Relaxed structures: VHf2TaC4

Films of VHf2TaC4 with (11-20) faces were cut to different thicknesses. Each has the bulk's composition, and bare surfaces. The in-plane lattice was held at the bulk's, and all atoms relaxed.

The (11-20) surface of VHf2TaC4 (R-3m), 4.7 Å film, relaxed in r2SCAN:
24
Lattice="10.4539 -0.001 0 -0.9607 5.4057 0 0 0 16.1491" pbc="T T F"
C 9.241 0.837 6.523
Hf 2.298 1.329 6.544
C 6.13 1.965 6.469
C 3.363 3.44 6.469
Hf 7.195 4.076 6.544
C 0.252 4.568 6.523
Ta 5.227 -0.001 6.665
V -0.48 2.703 6.833
V 0 0 8.075
C 3.762 0.702 8.075
Hf 7.647 1.37 8.075
C 0.938 1.952 8.075
Ta 4.747 2.702 8.075
C 8.555 3.453 8.075
Hf 1.846 4.034 8.075
C 5.731 4.703 8.075
V -0.48 2.703 9.316
Ta 5.227 -0.001 9.484
C 9.241 0.837 9.626
Hf 2.298 1.329 9.606
Hf 7.195 4.076 9.606
C 0.252 4.568 9.626
C 6.13 1.965 9.68
C 3.363 3.44 9.68

The (11-20) surface of VHf2TaC4 (R-3m), 4.7 Å film, relaxed in PBEsol:
24
Lattice="10.3859 -0.0014 0 -0.9546 5.3717 0 0 0 16.1491" pbc="T T F"
C 9.187 0.825 6.526
C 6.096 1.959 6.475
C 3.335 3.411 6.475
C 0.244 4.545 6.526
Hf 2.28 1.312 6.552
Hf 7.151 4.059 6.552
Ta 5.193 -0.001 6.657
V -0.477 2.686 6.818
V 0 0 8.075
C 3.751 0.687 8.075
Hf 7.6 1.367 8.075
C 0.909 1.942 8.075
Ta 4.716 2.685 8.075
C 8.522 3.428 8.075
Hf 1.831 4.003 8.075
C 5.68 4.684 8.075
V -0.477 2.686 9.331
Ta 5.193 -0.001 9.493
C 9.187 0.825 9.623
Hf 2.28 1.312 9.597
Hf 7.151 4.059 9.597
C 0.244 4.545 9.623
C 6.096 1.959 9.675
C 3.335 3.411 9.675

The (11-20) surface of VHf2TaC4 (R-3m), 6.3 Å film, relaxed in r2SCAN:
32
Lattice="10.4539 -0.001 0 -0.9607 5.4057 0 0 0 17.7237" pbc="T T F"
Hf 2.297 1.359 6.52
C 6.136 1.964 6.48
C 3.357 3.441 6.48
Hf 7.197 4.046 6.52
C 9.226 0.821 6.563
C 0.268 4.584 6.563
Ta 5.227 -0.001 6.7
V -0.48 2.703 6.91
V 0 0 7.827
Ta 4.747 2.702 7.88
C 3.797 0.689 7.986
Hf 7.647 1.363 8.025
C 0.888 1.981 8.023
C 8.605 3.424 8.023
Hf 1.846 4.041 8.025
C 5.696 4.716 7.986
C 9.085 0.721 9.7
Hf 2.326 1.338 9.699
C 6.177 2.013 9.737
C 3.317 3.392 9.737
Hf 7.167 4.066 9.699
C 0.408 4.684 9.7
Ta 5.227 -0.001 9.843
V -0.48 2.703 9.897
V 0 0 10.813
Ta 4.747 2.702 11.023
C 3.837 0.738 11.244
Hf 7.677 1.343 11.204
C 0.748 1.881 11.16
C 8.745 3.524 11.16
Hf 1.816 4.061 11.204
C 5.656 4.667 11.244

The (11-20) surface of VHf2TaC4 (R-3m), 6.3 Å film, relaxed in PBEsol:
32
Lattice="10.3859 -0.0014 0 -0.9546 5.3717 0 0 0 17.7237" pbc="T T F"
Hf 2.267 1.346 6.545
C 6.101 1.954 6.482
C 3.331 3.416 6.482
Hf 7.165 4.024 6.545
C 9.18 0.827 6.573
C 0.252 4.543 6.573
Ta 5.193 -0.001 6.709
V -0.477 2.686 6.925
V 0 0 7.9
Ta 4.716 2.685 7.91
C 3.77 0.683 8.008
Hf 7.595 1.354 8.033
Hf 1.836 4.016 8.033
C 5.661 4.687 8.008
C 0.871 1.973 8.066
C 8.561 3.397 8.066
C 9.038 0.711 9.658
Hf 2.314 1.33 9.691
C 6.138 2.001 9.716
C 3.293 3.369 9.716
Hf 7.118 4.04 9.691
C 0.393 4.659 9.658
Ta 5.193 -0.001 9.814
V -0.477 2.686 9.824
V 0 0 10.799
Ta 4.716 2.685 11.015
C 3.808 0.73 11.241
Hf 7.642 1.339 11.179
C 0.729 1.857 11.15
C 8.702 3.513 11.15
Hf 1.789 4.032 11.179
C 5.623 4.64 11.241

The (11-20) surface of VHf2TaC4 (R-3m), 7.9 Å film, relaxed in r2SCAN:
40
Lattice="10.4539 -0.001 0 -0.9607 5.4057 0 0 0 19.2982" pbc="T T F"
Hf 2.206 1.328 6.546
C 6.136 1.955 6.459
C 3.357 3.449 6.459
Hf 7.287 4.077 6.546
Ta 5.227 -0.001 6.646
C 9.266 0.851 6.559
C 0.227 4.554 6.559
V -0.48 2.703 6.917
Ta 4.747 2.702 7.913
C 3.788 0.688 7.96
Hf 7.647 1.362 8.033
Hf 1.847 4.043 8.033
C 5.705 4.716 7.96
V 0 0 8.122
C 0.88 1.992 8.09
C 8.613 3.413 8.09
Ta 5.227 -0.001 9.649
C 9.137 0.695 9.649
Hf 2.353 1.339 9.649
C 6.138 2.015 9.649
V -0.48 2.703 9.649
C 3.355 3.389 9.649
Hf 7.141 4.066 9.649
C 0.356 4.71 9.649
V 0 0 11.176
C 0.88 1.992 11.208
C 8.613 3.413 11.208
C 3.788 0.688 11.339
Hf 7.647 1.362 11.266
Hf 1.847 4.043 11.266
C 5.705 4.716 11.339
Ta 4.747 2.702 11.386
V -0.48 2.703 12.381
Ta 5.227 -0.001 12.652
C 9.266 0.851 12.739
C 0.227 4.554 12.739
Hf 2.206 1.328 12.753
C 6.136 1.955 12.839
C 3.357 3.449 12.839
Hf 7.287 4.077 12.753

The (11-20) surface of VHf2TaC4 (R-3m), 7.9 Å film, relaxed in PBEsol:
40
Lattice="10.3859 -0.0014 0 -0.9546 5.3717 0 0 0 19.2982" pbc="T T F"
C 6.103 1.951 6.473
C 3.328 3.419 6.473
C 9.214 0.84 6.576
Hf 2.2 1.326 6.565
Hf 7.231 4.045 6.565
C 0.217 4.53 6.576
Ta 5.193 -0.001 6.656
V -0.477 2.686 6.924
Ta 4.716 2.685 7.944
C 3.767 0.68 7.981
Hf 7.6 1.354 8.046
Hf 1.831 4.016 8.046
C 5.664 4.69 7.981
V 0 0 8.131
C 0.866 1.978 8.108
C 8.566 3.392 8.108
Ta 5.193 -0.001 9.649
C 9.084 0.695 9.649
Hf 2.335 1.326 9.649
C 6.099 2.007 9.649
V -0.477 2.686 9.649
C 3.332 3.363 9.649
Hf 7.096 4.045 9.649
C 0.347 4.675 9.649
V 0 0 11.167
C 0.866 1.978 11.19
C 8.566 3.392 11.19
C 3.767 0.68 11.317
Hf 7.6 1.354 11.252
Hf 1.831 4.016 11.252
C 5.664 4.69 11.317
Ta 4.716 2.685 11.354
V -0.477 2.686 12.375
Ta 5.193 -0.001 12.642
C 9.214 0.84 12.722
Hf 2.2 1.326 12.733
Hf 7.231 4.045 12.733
C 0.217 4.53 12.722
C 6.103 1.951 12.825
C 3.328 3.419 12.825
